Sc6Ni16Si7 (Fm-3m)

The starting structure is Materials Project mp-5382.

Method
VASP relaxed the atoms and the lattice in PBE, with PBE PAW potentials (Si, Sc_sv, Ni_pv), a 520 eV cutoff, Gaussian smearing of 0.1 eV and 4×4×4 k-points along the computed cell's own vectors. The spins are collinear and spin–orbit coupling is left out, so no moment has an orbital part. An atom's moment is the part within a sphere round it, so the atoms' moments needn't add up to the cell's.

Computing times, on virtual CPUs of a shared Intel Xeon server
Method | k-points | Work | Runs | Total CPU time
PBE (VASP) | 4×4×4 | 1 cell of 29 atoms, relaxed | 2 | 96 min
A total includes any relaxation, mostly from another method's geometry, and further runs for band edges, spin states, other properties or references, whose cells and meshes can differ.

The PBE formation energy is against the pure elements, each relaxed by the same method, and has no fitted corrections. In a test on known compounds, such values lay typically 0.05 eV per atom from measured enthalpies, and over 0.18 in one case of ten. It doesn't show whether the crystal is stable against other compounds.

Structure
The crystal is cubic (Fm-3m). Its 29-atom cell in JSON:
{"lattice_angstrom": [[0.0, 5.7115, 5.7115], [5.7115, 0.0, 5.7115], [5.7115, 5.7115, 0.0]], "species": ["Si", "Si", "Si", "Si", "Si", "Si", "Si", "Sc", "Sc", "Sc", "Sc", "Sc", "Sc", "Ni", "Ni", "Ni", "Ni", "Ni", "Ni", "Ni", "Ni", "Ni", "Ni", "Ni", "Ni", "Ni", "Ni", "Ni", "Ni"], "fractional": [[0.5, 0.5, 0.5], [0.5, 0.5, 0.0], [0.0, 0.5, 0.0], [0.5, 0.0, 0.0], [0.0, 0.0, 0.5], [0.5, 0.0, 0.5], [0.0, 0.5, 0.5], [0.208, 0.208, 0.792], [0.792, 0.208, 0.792], [0.208, 0.792, 0.792], [0.792, 0.792, 0.208], [0.208, 0.792, 0.208], [0.792, 0.208, 0.208], [0.3809, 0.3809, 0.8574], [0.3809, 0.8574, 0.3809], [0.8574, 0.3809, 0.3809], [0.3809, 0.3809, 0.3809], [0.6191, 0.6191, 0.1426], [0.6191, 0.1426, 0.6191], [0.1426, 0.6191, 0.6191], [0.6191, 0.6191, 0.6191], [0.1688, 0.1688, 0.4937], [0.1688, 0.4937, 0.1688], [0.4937, 0.1688, 0.1688], [0.1688, 0.1688, 0.1688], [0.8312, 0.8312, 0.5063], [0.8312, 0.5063, 0.8312], [0.5063, 0.8312, 0.8312], [0.8312, 0.8312, 0.8312]]}

Spin moments in μB, in the same order of atoms:
PBE: 0.00 0.00 0.00 0.00 0.00 0.00 0.00 0.00 0.00 0.00 0.00 0.00 0.00 0.00 0.00 0.00 0.00 0.00 0.00 0.00 0.00 0.00 0.00 0.00 0.00 0.00 0.00 0.00 0.00

Results
Net spin moment of the 29-atom cell: PBE gives 0.00 μB
Formation energy: PBE gives −0.761 eV/atom
Volume: PBE gives 12.85 Å³ per atom

In PBE the state given has no atom with a moment of 0.1 μB or more, and no gap or one of under 0.1 eV. Its spins started with sizes of 1.5 μB on Ni. The crystal was relaxed from a start with parallel spins. No antiparallel start was tried, and one might keep its moments. The relaxation kept the symmetry of the atoms and their starting spins. Any distortions of under 0.02 Å were then averaged out.

Experiment
The measured lattice constant a is 11.4442 Å (Holman et al., 2007), while PBE gives 11.423 Å.